Relaxed structures from a DFT study of C on Al's site in Y3Al5O12 (Ia-3d)

They can include metastable forms and reference structures, such as a clean host or a free molecule. Learned potentials proposed many of the starting structures, and made any amorphous part.

A periodic cell (Al39CO96Y24, charge -1), relaxed in r2SCAN:
160
Lattice="0 0 -12.0104 0 12.0104 0 12.0104 0 0" pbc="T T T"
Al 0.004 0.007 -11.996
Al 8.959 1.483 -11.976
Y 9.008 4.487 -12
Al 3.028 10.502 -12.008
Y 9.011 10.505 -11.97
Y 3.006 1.516 -11.919
O 5.419 1.758 -11.645
O 6.589 4.205 -11.648
O 0.61 7.803 -11.646
O 11.413 10.229 -11.637
O 7.714 0.343 -11.376
O 4.22 5.647 -11.441
O 10.223 6.37 -11.416
O 1.787 11.608 -11.441
O 9.595 2.617 -10.784
O 2.316 3.495 -10.814
O 8.422 8.613 -10.813
O 3.611 9.306 -10.838
Y 0.003 2.993 -10.494
Al 5.984 2.986 -10.502
Y 6.068 8.873 -10.508
Al 0.035 9.026 -10.506
O 6.391 6.582 -10.251
O 11.673 0.609 -10.207
O 0.34 5.413 -10.226
O 5.35 11.274 -10.027
O 3.164 1.356 -9.762
O 8.633 4.793 -9.623
O 2.61 7.174 -9.642
O 9.391 10.803 -9.624
O 7.216 2.412 -9.391
O 4.77 3.622 -9.396
O 10.826 8.422 -9.38
O 1.276 9.615 -9.378
Y 1.641 0.063 -9.057
Al 3.004 8.895 -9.07
Al 10.52 0.004 -8.999
Al 2.964 3.008 -9.037
Al 8.983 2.994 -9
Al 1.483 5.981 -9.012
Y 4.503 5.959 -9.017
Al 7.511 6.009 -9.006
Y 10.503 6.003 -9.004
Al 9.041 9.02 -9.012
C 4.923 10.819 -8.863
Y 7.39 12.007 -8.912
O 4.777 8.287 -8.674
O 7.297 9.566 -8.674
O 1.169 2.454 -8.605
O 10.764 3.619 -8.633
O 3.607 10.805 -8.63
O 9.352 1.198 -8.389
O 2.62 4.795 -8.387
O 8.663 7.217 -8.415
O 6.371 5.432 -7.802
O 0.372 6.62 -7.794
O 11.662 11.407 -7.79
O 5.805 0.747 -7.644
Al 5.909 9.218 -7.598
Y 5.963 2.924 -7.499
Al 11.971 3.028 -7.489
Y 0.016 9.04 -7.508
O 3.585 2.656 -7.23
O 8.394 3.371 -7.216
O 2.455 8.697 -7.244
O 9.648 9.381 -7.217
O 1.834 0.334 -6.64
O 10.21 5.648 -6.604
O 4.201 6.376 -6.617
O 7.813 11.602 -6.561
O 11.409 1.789 -6.363
O 0.576 4.238 -6.36
O 6.558 7.889 -6.439
O 5.333 10.261 -6.263
Al 0.013 0 -6.023
Al 6.019 0.052 -5.967
Al 3.01 1.512 -6.028
Y 8.994 1.5 -6.003
Y 2.998 4.508 -6.02
Al 8.99 4.511 -6.008
Al 12 6.022 -6.005
Al 5.993 6.053 -6.047
Al 3.003 7.522 -6.024
Y 8.977 7.521 -6.042
Al 9.044 10.5 -5.989
Y 3.029 10.528 -5.923
O 5.393 4.237 -5.639
O 11.401 7.805 -5.641
O 0.619 10.222 -5.625
O 6.675 1.816 -5.518
O 7.777 5.665 -5.421
O 1.779 6.399 -5.416
O 10.244 11.643 -5.384
O 4.213 0.415 -5.35
O 2.387 2.641 -4.804
O 9.602 3.387 -4.785
O 3.585 8.626 -4.777
O 8.424 9.368 -4.782
Y 0 3.005 -4.5
Al 6.008 3.053 -4.486
Y 6.019 9.013 -4.534
Al 12.007 9.009 -4.503
O 0.382 0.608 -4.227
O 11.641 5.414 -4.213
O 5.641 6.633 -4.233
O 6.383 11.413 -4.199
O 8.664 1.223 -3.59
O 3.359 4.803 -3.613
O 9.371 7.219 -3.601
O 2.632 10.799 -3.606
O 4.789 2.433 -3.363
O 1.208 8.406 -3.366
O 10.796 9.616 -3.367
O 7.225 3.642 -3.345
Al 1.5 0.012 -2.998
Y 4.501 0.026 -3.016
Al 7.523 0.011 -3.016
Y 10.516 0.004 -3.004
Al 2.999 3.004 -3.001
Al 9.009 3.008 -2.993
Y 1.495 6.017 -3.011
Al 4.504 6.014 -3.027
Y 7.507 6.008 -3.011
Al 10.505 6.008 -3
Al 3.005 9.008 -3.001
Al 9.009 9.011 -2.998
O 10.798 2.4 -2.629
O 1.214 3.613 -2.631
O 7.226 8.424 -2.618
O 4.788 9.622 -2.636
O 2.636 1.222 -2.42
O 9.382 4.79 -2.389
O 3.378 7.225 -2.405
O 8.636 10.802 -2.386
O 6.384 0.623 -1.814
O 5.632 5.401 -1.81
O 11.631 6.622 -1.789
O 0.356 11.417 -1.79
Al 0.003 3.003 -1.495
Y 5.992 3.021 -1.501
Y 0.003 9.017 -1.496
Al 5.999 9.027 -1.502
O 8.393 2.62 -1.2
O 3.611 3.375 -1.21
O 9.621 8.648 -1.216
O 2.406 9.386 -1.23
O 10.193 0.365 -0.567
O 1.776 5.657 -0.641
O 7.8 6.359 -0.622
O 4.235 11.641 -0.613
O 0.595 1.787 -0.366
O 11.402 4.219 -0.369
O 5.424 7.774 -0.399
O 6.554 10.234 -0.311
Al 5.996 0.029 -0.102
Al 2.988 4.527 -0.031
Al 6.005 5.985 -0.025
Al 12.007 6.01 -0.004
Y 3.004 7.5 -0.042
Al 9.019 7.493 -0.025

A periodic cell (Al39CO96Y24, atomic moments summing to 0.7 μB), relaxed in r2SCAN:
160
Lattice="0 0 -12.0104 0 12.0104 0 12.0104 0 0" pbc="T T T"
Al 8.993 1.495 -12.006
Al 3.008 4.487 -12.004
Y 2.982 7.496 -12.003
Al 3.017 10.501 -11.982
Y 8.998 10.503 -11.996
Al 0.002 12.003 -11.992
O 5.371 1.837 -11.731
O 0.581 7.771 -11.659
O 6.607 4.207 -11.632
O 11.394 10.213 -11.646
O 7.756 0.373 -11.393
O 4.216 5.628 -11.408
O 10.217 6.362 -11.41
O 1.812 11.654 -11.39
O 9.62 2.623 -10.8
O 2.451 3.312 -10.787
O 8.39 8.627 -10.8
O 3.635 9.361 -10.783
Y 0.019 2.964 -10.511
Al 5.993 2.964 -10.508
Y 5.965 8.928 -10.488
Al 11.977 8.978 -10.524
O 11.664 0.603 -10.226
O 0.373 5.382 -10.227
O 6.37 6.607 -10.222
O 5.443 11.726 -10.143
O 8.654 4.79 -9.608
O 2.632 7.205 -9.627
O 9.376 10.798 -9.621
O 3.632 1.143 -9.546
O 7.259 2.423 -9.386
O 4.802 3.645 -9.378
O 10.766 8.384 -9.383
O 1.185 9.547 -9.414
C 4.941 0.739 -9.347
Y 7.509 0.01 -9.018
Al 3.042 3.038 -8.981
Al 9.03 2.996 -9.014
Al 1.494 6.004 -9.008
Y 4.496 6.012 -8.992
Al 7.508 5.997 -9.01
Y 10.511 6 -9.011
Al 2.97 8.995 -8.97
Al 8.994 9.006 -9.016
Y 1.655 11.934 -8.977
Al 10.548 11.996 -9.013
O 1.292 2.365 -8.651
O 7.18 9.648 -8.681
O 10.828 3.567 -8.643
O 4.781 8.37 -8.614
O 9.384 1.191 -8.405
O 2.633 4.797 -8.401
O 8.62 7.224 -8.405
O 3.189 10.653 -8.255
O 5.475 0.716 -8.074
O 6.378 5.404 -7.789
O 0.351 6.582 -7.797
O 11.68 11.382 -7.804
Al 0.049 2.966 -7.521
Y 6.023 3.05 -7.526
Y 0.008 9.001 -7.518
Al 5.99 9.032 -7.509
O 3.626 2.657 -7.213
O 8.415 3.37 -7.222
O 2.322 8.517 -7.198
O 9.566 9.386 -7.232
O 1.787 0.388 -6.58
O 10.217 5.633 -6.617
O 4.218 6.358 -6.584
O 7.732 11.654 -6.64
O 11.41 1.772 -6.39
O 0.613 4.196 -6.381
O 6.601 7.805 -6.38
O 5.427 10.239 -6.359
Y 3.007 10.491 -6.086
Al 3.028 1.494 -6.018
Y 9.02 1.502 -6.025
Y 3.006 4.497 -5.992
Al 9.01 4.505 -6.003
Al 6.006 6.01 -6.001
Al 12.004 5.992 -6.01
Al 2.989 7.476 -5.971
Y 9.005 7.513 -6.012
Al 8.969 10.516 -6.018
Al 0.008 11.997 -6.017
Al 5.999 11.964 -5.913
O 6.561 1.752 -5.699
O 5.418 4.217 -5.636
O 11.393 7.785 -5.638
O 0.594 10.217 -5.64
O 4.241 0.362 -5.41
O 7.796 5.642 -5.4
O 1.774 6.343 -5.37
O 10.197 11.64 -5.428
O 2.408 2.621 -4.796
O 9.611 3.358 -4.8
O 3.613 8.629 -4.785
O 8.389 9.386 -4.786
Al 5.998 2.976 -4.528
Y 12.006 2.986 -4.517
Y 5.989 8.989 -4.49
Al 12.002 9.005 -4.51
O 0.345 0.594 -4.213
O 11.623 5.387 -4.225
O 5.641 6.615 -4.208
O 6.382 11.392 -4.188
O 8.627 1.204 -3.623
O 3.375 4.788 -3.614
O 9.365 7.223 -3.6
O 2.627 10.793 -3.583
O 4.788 2.385 -3.385
O 7.221 3.588 -3.405
O 1.207 8.4 -3.373
O 10.784 9.613 -3.373
Al 7.509 -0.001 -2.983
Al 2.997 3.003 -3.021
Al 9.001 2.993 -3.011
Y 1.493 5.993 -3.003
Al 4.498 6.007 -3
Y 7.505 6.002 -2.998
Al 10.499 5.997 -3.009
Al 2.993 9.013 -2.999
Al 8.998 9.01 -2.995
Al 1.488 12.002 -3.006
Y 4.486 11.996 -3.006
Y 10.503 12.007 -2.999
O 1.204 3.602 -2.651
O 10.783 2.389 -2.64
O 7.21 8.425 -2.603
O 4.785 9.616 -2.619
O 2.624 1.215 -2.407
O 9.366 4.78 -2.406
O 3.361 7.216 -2.396
O 8.628 10.793 -2.369
O 6.369 0.601 -1.791
O 5.635 5.392 -1.792
O 11.635 6.592 -1.795
O 0.361 11.405 -1.779
Y 6.003 3.034 -1.526
Al 12.001 2.996 -1.514
Y -0.001 9.005 -1.507
Al 5.99 9.031 -1.469
O 8.394 2.623 -1.22
O 3.59 3.382 -1.243
O 9.611 8.637 -1.208
O 2.393 9.373 -1.193
O 10.208 0.361 -0.593
O 1.781 5.61 -0.595
O 7.788 6.363 -0.606
O 4.205 11.644 -0.624
O 0.608 1.781 -0.389
O 11.399 4.199 -0.369
O 5.401 7.777 -0.371
O 6.523 10.25 -0.268
Y 2.993 1.492 -0.074
Al 5.965 0.059 -0.028
Y 9 4.492 0
Al 6.001 5.986 0
Al 12.004 5.984 -0.005
Al 9.002 7.495 -0.004

A periodic cell (Al19CO48Y12, charge -1), relaxed in r2SCAN:
80
Lattice="6.0052 6.0052 -6.0052 6.0052 6.0052 6.0052 6.0052 -6.0052 -6.0052" pbc="T T T"
Al 11.998 -0.005 -11.985
O 11.671 0.606 -10.211
Al 10.566 -0.016 -8.998
O 13.19 2.464 -8.576
O 9.404 1.186 -8.391
Al 11.963 3.023 -7.456
O 8.4 3.364 -7.182
O 7.712 -0.333 -6.645
O 6.572 -4.208 -6.381
O 11.373 1.769 -6.36
O 12.5 4.23 -6.246
Al 8.944 -1.476 -6.03
Y 8.989 1.517 -5.995
Al 9 4.504 -5.969
Y 14.983 4.482 -5.995
Al 5.972 -0.049 -5.913
O 6.511 1.746 -5.715
O 10.167 -0.358 -5.437
O 7.768 5.62 -5.416
O 13.743 6.347 -5.359
O 8.311 -2.545 -4.799
O 14.385 2.615 -4.793
O 9.635 3.371 -4.764
Y 5.986 -3.042 -4.474
Y 11.964 2.889 -4.47
Al 5.946 2.956 -4.535
O 6.343 -0.599 -4.19
O 12.324 0.586 -4.202
O 11.496 5.782 -4.127
O 9.243 7.337 -3.719
O 8.619 1.19 -3.636
O 15.403 4.787 -3.611
O 4.743 2.371 -3.378
O 7.184 3.509 -3.443
C 11.254 6.912 -3.416
O 13.295 8.449 -3.346
Al 3 -2.985 -2.995
Al 8.96 -2.985 -3.011
Y 4.456 0.008 -2.988
Al 7.485 -0.001 -2.993
Y 10.466 -0.028 -2.984
Al 8.957 2.992 -2.96
Al 14.984 2.989 -3.006
Y 7.692 5.982 -2.983
Y 13.58 5.984 -2.979
O 13.169 3.644 -2.673
O 4.763 -2.394 -2.608
O 10.766 2.363 -2.6
O 2.572 1.224 -2.415
O 8.592 -1.203 -2.344
O 9.16 4.641 -2.222
O 11.51 6.701 -2.104
O 6.342 0.555 -1.798
O 5.667 5.364 -1.779
Y 6.006 3.049 -1.51
Al 11.974 3.03 -1.497
Y 11.985 9.046 -1.535
O 8.315 2.499 -1.189
O 3.513 3.403 -1.241
O 9.59 8.642 -1.206
O 4.178 -0.378 -0.615
O 10.193 0.337 -0.561
O 7.749 6.367 -0.535
O 11.416 4.234 -0.346
Y 8.962 4.473 -0.052
Al 5.943 0.045 -0.043
Y 2.964 1.512 0.036
Al 8.976 1.464 0.048
Al 5.98 5.934 0.015
Al 8.994 7.486 -0.013
O 5.31 1.806 0.182
O 6.532 4.135 0.435
O 11.375 10.207 0.363
O 10.216 6.359 0.573
O 9.618 2.619 1.22
Al 5.872 2.771 1.58
O 8.636 4.803 2.43
O 4.731 3.689 2.639
Al 7.471 5.984 3.006
O 6.342 5.398 4.23

A periodic cell (Al19CO48Y12, atomic moments summing to 0.7 μB), relaxed in r2SCAN:
80
Lattice="6.0052 6.0052 -6.0052 6.0052 6.0052 6.0052 6.0052 -6.0052 -6.0052" pbc="T T T"
O 11.694 0.622 -10.201
Al 10.554 -0.002 -9.003
Al 9.002 2.988 -8.979
O 13.213 2.477 -8.561
O 9.391 1.199 -8.389
Al 11.983 3.046 -7.463
O 8.41 3.385 -7.21
O 7.752 -0.351 -6.651
O 6.61 -4.213 -6.378
O 11.425 1.784 -6.369
O 12.555 4.261 -6.288
Al 6.021 -5.983 -5.988
Al 8.992 -1.476 -6.046
Y 9.01 1.505 -6.034
Al 9.04 4.511 -5.99
Y 15.017 4.498 -5.994
O 6.54 1.77 -5.729
O 10.219 -0.354 -5.441
O 7.801 5.618 -5.43
O 13.744 6.373 -5.381
O 8.333 -2.506 -4.805
O 14.426 2.624 -4.811
O 9.636 3.338 -4.804
Y 6.028 -3.039 -4.466
Y 12.037 2.943 -4.475
Al 6.047 3.001 -4.52
O 6.363 -0.583 -4.208
O 12.389 0.585 -4.231
O 11.478 5.278 -3.928
O 9.192 7.362 -3.748
O 8.639 1.199 -3.638
O 15.39 4.806 -3.608
O 4.828 2.419 -3.38
O 7.297 3.603 -3.389
O 13.184 8.356 -3.31
Al 8.984 -2.991 -3.03
Y 4.498 0.005 -2.994
Al 7.516 -0.011 -3.02
Y 10.507 -0.015 -3.025
Al 3.027 2.991 -2.999
Al 9.05 2.953 -3.035
Y 13.512 5.989 -2.994
Y 7.671 6.068 -3.032
C 10.945 5.251 -2.657
O 4.772 -2.382 -2.613
O 10.808 2.344 -2.626
O 13.269 3.569 -2.621
O 9.637 4.843 -2.467
O 8.642 -1.2 -2.367
O 2.653 1.206 -2.43
O 11.437 6.274 -1.862
O 6.399 0.625 -1.813
O 5.679 5.387 -1.793
Al 12.002 3.032 -1.493
Y 6.021 3.051 -1.511
Y 11.981 9.1 -1.51
O 8.452 2.672 -1.225
O 3.632 3.378 -1.214
O 9.654 8.651 -1.218
O 4.247 -0.359 -0.589
O 10.207 0.366 -0.569
O 7.833 6.34 -0.62
O 11.376 4.16 -0.269
Al 6.006 0.054 -0.094
Al 8.986 1.499 0.008
Al 11.975 5.945 0.033
Al 6.019 5.995 -0.024
Al 9.037 7.498 -0.03
Y 3.012 1.523 0.083
Y 9.008 4.493 0.085
O 5.433 1.776 0.355
O 6.617 4.198 0.395
O 11.424 10.244 0.39
O 10.216 6.361 0.633
O 9.559 2.598 1.258
Al 5.994 2.97 1.517
O 8.621 4.769 2.412
O 4.783 3.638 2.615
Al 7.508 6.009 3.008
O 6.358 5.406 4.215

A periodic cell (Al19CO48Y12, charge +1), relaxed in HSE06:
80
Lattice="6.0052 6.0052 -6.0052 6.0052 6.0052 6.0052 6.0052 -6.0052 -6.0052" pbc="T T T"
Al 12.019 0.019 -11.98
O 11.685 0.626 -10.209
Al 10.554 0.004 -9.01
O 13.309 2.415 -8.629
O 9.374 1.193 -8.4
Al 12.049 3.009 -7.494
O 8.414 3.381 -7.198
O 7.74 -0.364 -6.616
O 6.619 -4.191 -6.393
O 11.43 1.768 -6.398
O 12.544 4.239 -6.284
Al 8.995 -1.502 -6.002
Y 9.022 1.512 -6.013
Al 9.039 4.514 -5.978
Y 15.022 4.502 -5.966
Al 6.03 -0.066 -5.845
O 6.539 1.745 -5.737
O 10.209 -0.361 -5.431
O 7.835 5.675 -5.382
O 13.741 6.342 -5.348
O 8.473 -2.69 -4.766
O 14.422 2.623 -4.804
O 9.664 3.362 -4.794
Y 6.006 -3.061 -4.49
Y 12.003 2.883 -4.502
Al 5.976 2.958 -4.541
O 6.401 -0.634 -4.161
O 12.361 0.601 -4.213
O 11.417 5.684 -4.094
O 8.644 1.21 -3.645
O 15.393 4.812 -3.619
O 9.704 7.06 -3.582
O 4.775 2.379 -3.386
O 7.197 3.537 -3.432
O 13.219 8.405 -3.364
C 10.791 6.448 -3.256
Al 3.013 -2.994 -3.005
Y 4.487 -0.016 -3.011
Al 7.519 0.035 -2.98
Y 10.506 0.046 -2.975
Al 8.987 2.999 -2.981
Al 15.013 3.012 -3.03
Y 7.627 5.924 -2.969
Y 13.551 6.004 -2.998
Al 9.025 -2.876 -2.947
O 13.183 3.664 -2.699
O 4.823 -2.423 -2.629
O 10.8 2.37 -2.62
O 8.647 -1.162 -2.351
O 2.618 1.228 -2.41
O 9.198 4.657 -2.273
O 11.395 6.69 -2.151
O 6.354 0.612 -1.808
O 5.69 5.378 -1.815
Y 6.022 3.025 -1.532
Al 12.004 3.04 -1.514
Y 12.041 9.119 -1.519
O 8.336 2.523 -1.196
O 3.557 3.399 -1.249
O 9.633 8.677 -1.214
O 4.216 -0.342 -0.627
O 10.209 0.357 -0.552
O 7.812 6.387 -0.589
O 11.446 4.239 -0.347
Al 5.985 0.066 -0.083
Y 2.988 1.512 -0.11
Y 9.027 4.482 -0.093
Al 8.976 1.477 0.044
Al 6.024 5.99 -0.023
Al 9.046 7.5 -0.019
O 5.396 1.83 0.326
O 6.622 4.228 0.353
O 11.423 10.229 0.371
O 10.258 6.356 0.586
O 9.614 2.629 1.219
Al 6.015 3.027 1.482
O 8.645 4.793 2.433
O 4.802 3.638 2.637
Al 7.503 6.002 2.998
O 6.372 5.421 4.23

A periodic cell (Al19CO48Y12, net moment 1 μB), relaxed in HSE06:
80
Lattice="6.0052 6.0052 -6.0052 6.0052 6.0052 6.0052 6.0052 -6.0052 -6.0052" pbc="T T T"
O 11.687 0.619 -10.215
Al 10.555 0.001 -9.012
O 13.301 2.405 -8.625
O 9.381 1.195 -8.403
Al 12.053 3.004 -7.49
O 8.422 3.377 -7.195
O 7.74 -0.363 -6.631
O 6.617 -4.195 -6.397
O 11.426 1.768 -6.393
O 12.544 4.231 -6.276
Al 8.984 -1.497 -6.014
Y 9.013 1.508 -6.017
Al 9.038 4.512 -5.975
Y 15.016 4.5 -5.974
Al 6.02 6.015 -5.98
Al 6.008 -0.055 -5.907
O 6.549 1.746 -5.725
O 10.203 -0.362 -5.439
O 7.838 5.674 -5.384
O 13.761 6.351 -5.359
O 8.454 -2.675 -4.784
O 14.417 2.623 -4.804
O 9.656 3.355 -4.79
Y 6.02 -3.054 -4.494
Y 11.983 2.9 -4.497
Al 5.976 2.958 -4.546
O 6.395 -0.624 -4.188
O 12.36 0.598 -4.211
O 11.442 5.752 -4.141
O 8.646 1.196 -3.638
O 15.392 4.81 -3.622
O 9.644 7.164 -3.534
O 4.774 2.381 -3.387
O 7.202 3.526 -3.444
O 13.268 8.446 -3.381
C 10.949 6.765 -3.349
Al 3.027 -2.99 -3.006
Al 9.052 -2.95 -2.97
Y 4.497 -0.006 -3.011
Al 7.517 0.011 -2.985
Y 10.507 0.015 -2.979
Al 8.982 2.989 -2.973
Al 15.006 3.018 -3.032
Y 7.672 5.939 -2.972
Y 13.512 6.027 -3.016
O 13.177 3.657 -2.702
O 4.833 -2.421 -2.629
O 10.793 2.366 -2.618
O 8.643 -1.195 -2.366
O 2.619 1.233 -2.411
O 9.176 4.641 -2.251
O 11.483 6.743 -2.088
O 6.358 0.581 -1.802
O 5.693 5.38 -1.813
Y 6.029 3.038 -1.539
Al 12.001 3.035 -1.518
Y 12.037 9.068 -1.532
O 3.549 3.405 -1.256
O 8.33 2.508 -1.194
O 9.634 8.678 -1.197
O 4.208 -0.352 -0.634
O 10.216 0.35 -0.562
O 7.805 6.387 -0.576
O 11.44 4.227 -0.352
Y 3.003 1.514 -0.089
Y 9.017 4.48 -0.086
Al 5.97 0.062 -0.035
Al 8.991 1.475 0.042
Al 6.021 5.98 -0.018
Al 9.041 7.499 -0.016
O 5.37 1.849 0.26
O 6.608 4.208 0.37
O 11.426 10.222 0.361
O 10.25 6.359 0.588
O 9.638 2.631 1.211
Al 5.993 2.969 1.494
O 8.662 4.803 2.433
O 4.806 3.666 2.63
Al 7.507 6.002 2.999
O 6.38 5.42 4.229

A periodic cell (Al19CO48Y12, charge -1), relaxed in HSE06:
80
Lattice="6.0052 6.0052 -6.0052 6.0052 6.0052 6.0052 6.0052 -6.0052 -6.0052" pbc="T T T"
O 11.677 0.655 -10.2
Al 9.029 -2.96 -8.988
Al 10.509 0.041 -9.008
Al 8.979 3.022 -8.978
O 13.18 2.508 -8.576
O 9.345 1.228 -8.378
Al 11.96 3.077 -7.474
O 8.403 3.409 -7.21
O 7.798 -0.353 -6.586
O 6.54 -4.095 -6.407
O 11.434 1.805 -6.374
O 12.524 4.274 -6.277
Al 9.022 -1.455 -6.004
Al 12.014 0.01 -6.035
Al 6.004 0.088 -5.953
Y 8.987 1.524 -6.026
Al 9.013 4.535 -5.989
Y 15.011 4.533 -5.96
O 6.678 1.864 -5.512
O 10.235 -0.32 -5.406
O 7.775 5.664 -5.44
O 13.712 6.394 -5.375
O 8.335 -2.482 -4.786
O 14.409 2.648 -4.813
O 9.594 3.336 -4.815
Y 6.024 -2.98 -4.499
Y 12.077 2.892 -4.483
Al 6.042 3.102 -4.463
O 6.343 -0.554 -4.181
O 12.406 0.607 -4.239
O 11.348 5.294 -3.97
O 9.144 7.399 -3.75
O 8.638 1.199 -3.603
O 15.372 4.839 -3.603
O 13.206 8.45 -3.356
O 4.819 2.486 -3.342
O 7.28 3.674 -3.319
Al 8.965 -2.963 -3.015
Al 7.501 0.01 -3.004
Y 10.506 -0.017 -3.001
Y 4.49 0.055 -2.997
Al 9.005 2.919 -3.038
Y 7.641 6.104 -3.049
Y 13.377 6.04 -2.891
C 10.911 4.832 -2.832
O 10.783 2.307 -2.656
O 4.755 -2.344 -2.619
O 13.29 3.594 -2.648
O 9.611 4.826 -2.602
O 2.663 1.244 -2.418
O 8.625 -1.17 -2.348
O 6.378 0.659 -1.804
O 5.649 5.431 -1.797
Al 11.906 3.237 -1.566
O 11.799 6.796 -1.614
Y 6.003 3.082 -1.485
Y 11.966 8.961 -1.473
O 8.446 2.708 -1.199
O 3.641 3.4 -1.18
O 9.594 8.701 -1.205
O 4.219 -0.322 -0.586
O 10.169 0.389 -0.554
O 7.847 6.344 -0.644
O 11.323 4.278 -0.229
Al 5.987 0.075 -0.095
Al 11.996 0.083 -0.013
Al 8.959 1.526 0.034
Al 9.02 7.531 -0.034
Y 2.972 1.56 0.088
Y 9.024 4.537 0.118
O 5.414 1.801 0.372
O 6.596 4.231 0.385
O 11.4 10.268 0.383
O 10.204 6.441 0.669
O 9.562 2.64 1.257
Al 5.979 3.015 1.526
O 8.631 4.829 2.407
O 4.771 3.652 2.636
Al 7.507 6.052 3.028
O 6.346 5.481 4.216

A periodic cell (Al19CO48Y12, charge +1), relaxed in DD-RSH-CAM:
80
Lattice="6.0052 6.0052 -6.0052 6.0052 6.0052 6.0052 6.0052 -6.0052 -6.0052" pbc="T T T"
Al 12.018 0.014 -11.977
O 11.689 0.61 -10.206
Al 10.553 0.003 -9.009
O 13.302 2.436 -8.635
O 9.371 1.188 -8.414
Al 12.047 3.01 -7.495
O 8.424 3.378 -7.197
O 7.744 -0.363 -6.598
O 6.608 -4.193 -6.391
O 11.447 1.77 -6.397
O 12.527 4.235 -6.285
Al 8.999 -1.501 -6.003
Y 9.018 1.514 -6.014
Al 9.038 4.514 -5.98
Y 15.022 4.502 -5.96
Al 6.035 -0.07 -5.832
O 6.522 1.743 -5.735
O 10.207 -0.356 -5.449
O 7.836 5.674 -5.393
O 13.745 6.336 -5.359
O 8.492 -2.687 -4.769
O 14.437 2.621 -4.803
O 9.648 3.363 -4.795
Y 6.006 -3.069 -4.489
Y 12.006 2.876 -4.503
Al 5.97 2.953 -4.543
O 6.398 -0.616 -4.155
O 12.363 0.591 -4.207
O 11.426 5.709 -4.1
O 8.646 1.208 -3.628
O 15.393 4.813 -3.608
O 9.712 7.044 -3.586
O 4.773 2.389 -3.382
O 7.19 3.514 -3.438
O 13.22 8.427 -3.365
C 10.806 6.467 -3.275
Al 3.013 -2.993 -3.006
Y 4.481 -0.014 -3.008
Al 7.516 0.039 -2.976
Y 10.51 0.051 -2.968
Al 8.978 2.991 -2.976
Al 15.017 3.012 -3.029
Y 7.63 5.916 -2.969
Y 13.552 6.005 -3.003
Al 9.017 -2.857 -2.943
O 13.182 3.65 -2.703
O 4.824 -2.438 -2.632
O 10.804 2.384 -2.619
O 8.647 -1.153 -2.365
O 2.616 1.228 -2.418
O 9.171 4.637 -2.272
O 11.407 6.703 -2.183
O 6.352 0.597 -1.805
O 5.696 5.394 -1.822
Y 6.032 3.031 -1.535
Al 12.011 3.04 -1.514
Y 12.039 9.118 -1.519
O 8.344 2.504 -1.187
O 3.542 3.395 -1.245
O 9.611 8.684 -1.213
O 4.214 -0.34 -0.616
O 7.816 6.389 -0.577
O 10.21 0.354 -0.535
O 11.461 4.233 -0.345
Al 5.986 0.069 -0.088
Y 2.986 1.51 -0.113
Y 9.02 4.48 -0.095
Al 6.026 5.991 -0.026
Al 9.048 7.501 -0.021
Al 8.978 1.471 0.053
O 5.417 1.836 0.321
O 6.603 4.231 0.353
O 11.432 10.224 0.37
O 10.259 6.354 0.572
O 9.606 2.63 1.219
Al 6.014 3.032 1.484
O 8.648 4.796 2.457
O 4.799 3.628 2.639
Al 7.504 6.001 3.003
O 6.369 5.431 4.23

A periodic cell (Al19CO48Y12, net moment 1 μB), relaxed in DD-RSH-CAM:
80
Lattice="6.0052 6.0052 -6.0052 6.0052 6.0052 6.0052 6.0052 -6.0052 -6.0052" pbc="T T T"
O 11.69 0.603 -10.212
Al 10.552 -0.001 -9.013
O 13.294 2.424 -8.635
O 9.375 1.191 -8.42
Al 12.05 3.008 -7.494
O 8.435 3.371 -7.192
O 7.743 -0.358 -6.608
O 6.604 -4.194 -6.39
O 11.445 1.772 -6.393
O 12.529 4.225 -6.274
Al 8.988 -1.496 -6.016
Y 9.012 1.507 -6.018
Al 9.038 4.51 -5.975
Y 15.02 4.497 -5.974
Al 6.02 6.01 -5.978
Al 6.015 -0.057 -5.885
O 6.536 1.744 -5.721
O 10.202 -0.357 -5.458
O 7.841 5.672 -5.392
O 13.764 6.343 -5.368
O 8.465 -2.674 -4.791
O 14.437 2.621 -4.803
O 9.645 3.351 -4.793
Y 6.013 -3.057 -4.494
Y 11.988 2.891 -4.495
Al 5.975 2.953 -4.545
O 6.391 -0.61 -4.177
O 12.36 0.587 -4.206
O 11.446 5.794 -4.147
O 8.649 1.187 -3.621
O 15.393 4.808 -3.613
O 9.642 7.168 -3.534
O 4.776 2.391 -3.382
O 7.199 3.499 -3.445
C 10.948 6.796 -3.369
O 13.264 8.464 -3.387
Al 3.021 -2.989 -3.01
Al 9.049 -2.942 -2.971
Y 4.495 -0.005 -3.004
Al 7.515 0.009 -2.978
Y 10.507 0.012 -2.972
Al 8.975 2.975 -2.97
Al 15.01 3.016 -3.03
Y 7.679 5.94 -2.973
Y 13.508 6.019 -3.016
O 13.176 3.638 -2.703
O 4.83 -2.437 -2.634
O 10.799 2.377 -2.613
O 8.646 -1.192 -2.38
O 2.619 1.23 -2.419
O 9.146 4.616 -2.252
O 11.488 6.77 -2.123
O 6.356 0.565 -1.798
O 5.7 5.397 -1.822
Y 6.042 3.045 -1.54
Al 12.004 3.037 -1.511
Y 12.038 9.066 -1.531
O 3.534 3.399 -1.252
O 8.342 2.494 -1.184
O 9.616 8.683 -1.198
O 4.204 -0.349 -0.621
O 7.811 6.389 -0.565
O 10.216 0.343 -0.545
O 11.453 4.23 -0.348
Y 3.001 1.511 -0.092
Y 9.011 4.481 -0.088
Al 5.968 0.066 -0.035
Al 8.992 1.466 0.048
Al 6.024 5.982 -0.023
Al 9.046 7.5 -0.019
O 5.388 1.858 0.248
O 6.592 4.215 0.365
O 11.439 10.215 0.361
O 10.252 6.355 0.573
O 9.624 2.633 1.207
Al 5.991 2.977 1.488
O 8.668 4.808 2.454
O 4.806 3.658 2.633
Al 7.509 5.999 3.003
O 6.378 5.433 4.228
